Relaxed structures: K3PdH5

In K3PdH5, one K atom in 12 (10-fold site) was replaced by Sr, Ag or Ba. All runs used one cell of 36 atoms, in which the atoms and the lattice relaxed.

K3PdH5 (P4/mbm), relaxed in r2SCAN:
{"group": "P4/mbm", "cell": {"a": 7.345, "c": 5.787}, "sites": [["H", "2b", 0, 0, 0.5], ["H", "8k", 0.113, 0.387, 0.1989], ["K", "2a", 0, 0, 0], ["K", "4h", 0.1833, 0.6833, 0.5], ["Pd", "2d", 0, 0.5, 0]]}

K3PdH5 (P4/mbm), relaxed in r2SCAN+D3(BJ)-ATM:
{"group": "P4/mbm", "cell": {"a": 7.266, "c": 5.75}, "sites": [["H", "2b", 0, 0, 0.5], ["H", "8k", 0.1143, 0.3857, 0.1995], ["K", "2a", 0, 0, 0], ["K", "4h", 0.1835, 0.6835, 0.5], ["Pd", "2d", 0, 0.5, 0]]}

K3PdH5 (P4/mbm), relaxed in HISS:
{"group": "P4/mbm", "cell": {"a": 7.361, "c": 5.802}, "sites": [["H", "2b", 0, 0, 0.5], ["H", "8k", 0.1123, 0.3877, 0.1984], ["K", "2a", 0, 0, 0], ["K", "4h", 0.184, 0.6839, 0.5], ["Pd", "2d", 0, 0.5, 0]]}

Sr substituting for K (10-fold site) in K3PdH5 (P4/mbm), 1 in 12, spin-polarized, relaxed in r2SCAN:
{"group": "I4/m", "cell": {"a": 10.332, "c": 11.582}, "sites": [["H", "4d", 0, 0.5, 0.25], ["H", "4e", 0, 0, 0.2304], ["H", "16i", 0.1312, 0.2081, 0.0985], ["H", "16i", 0.1465, 0.2367, 0.4014], ["K", "2b", 0, 0, 0.5], ["K", "4c", 0, 0.5, 0], ["K", "16i", 0.0629, 0.7467, 0.2564], ["Pd", "8h", 0.235, 0.7576, 0], ["Sr", "2a", 0, 0, 0]]}

Sr substituting for K (10-fold site) in K3PdH5 (P4/mbm), 1 in 12, spin-polarized, relaxed in PBEsol:
{"group": "I4/m", "cell": {"a": 10.253, "c": 11.478}, "sites": [["H", "4d", 0, 0.5, 0.25], ["H", "4e", 0, 0, 0.231], ["H", "16i", 0.1295, 0.2049, 0.0993], ["H", "16i", 0.147, 0.2357, 0.401], ["K", "2b", 0, 0, 0.5], ["K", "4c", 0, 0.5, 0], ["K", "16i", 0.0622, 0.7464, 0.2567], ["Pd", "8h", 0.2338, 0.7588, 0], ["Sr", "2a", 0, 0, 0]]}

Sr substituting for K (10-fold site) in K3PdH5 (P4/mbm), 1 in 12, spin-polarized, relaxed in r2SCAN+D3(BJ)-ATM:
{"group": "I4/m", "cell": {"a": 10.224, "c": 11.501}, "sites": [["H", "4d", 0, 0.5, 0.25], ["H", "4e", 0, 0, 0.2306], ["H", "16i", 0.1299, 0.2105, 0.0991], ["H", "16i", 0.1445, 0.238, 0.401], ["K", "2b", 0, 0, 0.5], ["K", "4c", 0, 0.5, 0], ["K", "16i", 0.0636, 0.7465, 0.2569], ["Pd", "8h", 0.2355, 0.7573, 0], ["Sr", "2a", 0, 0, 0]]}

Ag substituting for K (10-fold site) in K3PdH5 (P4/mbm), 1 in 12, relaxed in r2SCAN:
{"group": "I4/m", "cell": {"a": 10.547, "c": 11.087}, "sites": [["Ag", "2a", 0, 0, 0], ["H", "4d", 0, 0.5, 0.25], ["H", "4e", 0, 0, 0.1544], ["H", "16i", 0.1242, 0.2258, 0.3941], ["H", "16i", 0.1543, 0.2837, 0.1028], ["K", "2b", 0, 0, 0.5], ["K", "4c", 0, 0.5, 0], ["K", "16i", 0.0655, 0.7496, 0.2218], ["Pd", "8h", 0.2208, 0.7655, 0.5]]}

Ag substituting for K (10-fold site) in K3PdH5 (P4/mbm), 1 in 12, relaxed in PBEsol:
{"group": "I4/m", "cell": {"a": 10.467, "c": 10.989}, "sites": [["Ag", "2a", 0, 0, 0], ["H", "4d", 0, 0.5, 0.25], ["H", "4e", 0, 0, 0.1549], ["H", "16i", 0.1237, 0.226, 0.3934], ["H", "16i", 0.1531, 0.2844, 0.1037], ["K", "2b", 0, 0, 0.5], ["K", "4c", 0, 0.5, 0], ["K", "16i", 0.0657, 0.7497, 0.2216], ["Pd", "8h", 0.2204, 0.7651, 0.5]]}

Ag substituting for K (10-fold site) in K3PdH5 (P4/mbm), 1 in 12, relaxed in r2SCAN+D3(BJ)-ATM:
{"group": "I4/m", "cell": {"a": 10.428, "c": 11.017}, "sites": [["Ag", "2a", 0, 0, 0], ["H", "4d", 0, 0.5, 0.25], ["H", "4e", 0, 0, 0.1552], ["H", "16i", 0.1226, 0.2268, 0.3937], ["H", "16i", 0.1536, 0.2836, 0.1032], ["K", "2b", 0, 0, 0.5], ["K", "4c", 0, 0.5, 0], ["K", "16i", 0.065, 0.7498, 0.222], ["Pd", "8h", 0.2215, 0.7658, 0.5]]}

Ag substituting for K (10-fold site) in K3PdH5 (P4/mbm), 1 in 12, relaxed in HISS:
{"group": "I4/m", "cell": {"a": 10.572, "c": 11.148}, "sites": [["Ag", "2a", 0, 0, 0], ["H", "4d", 0, 0.5, 0.25], ["H", "4e", 0, 0, 0.1546], ["H", "16i", 0.1258, 0.225, 0.3948], ["H", "16i", 0.1539, 0.2831, 0.1021], ["K", "2b", 0, 0, 0.5], ["K", "4c", 0, 0.5, 0], ["K", "16i", 0.0653, 0.7493, 0.2239], ["Pd", "8h", 0.2207, 0.7644, 0.5]]}

Ag substituting for K (10-fold site) in K3PdH5 (P4/mbm), 1 in 12, relaxed in HSE06:
{"group": "I4/m", "cell": {"a": 10.648, "c": 11.165}, "sites": [["Ag", "2a", 0, 0, 0], ["H", "4d", 0, 0.5, 0.25], ["H", "4e", 0, 0, 0.1544], ["H", "16i", 0.1262, 0.2244, 0.3948], ["H", "16i", 0.1544, 0.2836, 0.1021], ["K", "2b", 0, 0, 0.5], ["K", "4c", 0, 0.5, 0], ["K", "16i", 0.066, 0.7492, 0.2233], ["Pd", "8h", 0.22, 0.7645, 0.5]]}

Ba substituting for K (10-fold site) in K3PdH5 (P4/mbm), 1 in 12, spin-polarized, relaxed in r2SCAN:
{"group": "I4/m", "cell": {"a": 10.402, "c": 11.592}, "sites": [["Ba", "2a", 0, 0, 0], ["H", "4d", 0, 0.5, 0.25], ["H", "4e", 0, 0, 0.2444], ["H", "16i", 0.1335, 0.2241, 0.0998], ["H", "16i", 0.1418, 0.2459, 0.4018], ["K", "2b", 0, 0, 0.5], ["K", "4c", 0, 0.5, 0], ["K", "16i", 0.0667, 0.7464, 0.2582], ["Pd", "8h", 0.2373, 0.7542, 0]]}

Ba substituting for K (10-fold site) in K3PdH5 (P4/mbm), 1 in 12, spin-polarized, relaxed in PBEsol:
{"group": "I4/m", "cell": {"a": 10.319, "c": 11.489}, "sites": [["Ba", "2a", 0, 0, 0], ["H", "4d", 0, 0.5, 0.25], ["H", "4e", 0, 0, 0.2442], ["H", "16i", 0.1314, 0.2209, 0.1004], ["H", "16i", 0.142, 0.245, 0.4014], ["K", "2b", 0, 0, 0.5], ["K", "4c", 0, 0.5, 0], ["K", "16i", 0.0663, 0.7463, 0.2583], ["Pd", "8h", 0.236, 0.7554, 0]]}

Ba substituting for K (10-fold site) in K3PdH5 (P4/mbm), 1 in 12, spin-polarized, relaxed in r2SCAN+D3(BJ)-ATM:
{"group": "I4/m", "cell": {"a": 10.292, "c": 11.516}, "sites": [["Ba", "2a", 0, 0, 0], ["H", "4d", 0, 0.5, 0.25], ["H", "4e", 0, 0, 0.2443], ["H", "16i", 0.1321, 0.2265, 0.1003], ["H", "16i", 0.1402, 0.2469, 0.4014], ["K", "2b", 0, 0, 0.5], ["K", "4c", 0, 0.5, 0], ["K", "16i", 0.067, 0.7464, 0.2582], ["Pd", "8h", 0.238, 0.7541, 0]]}
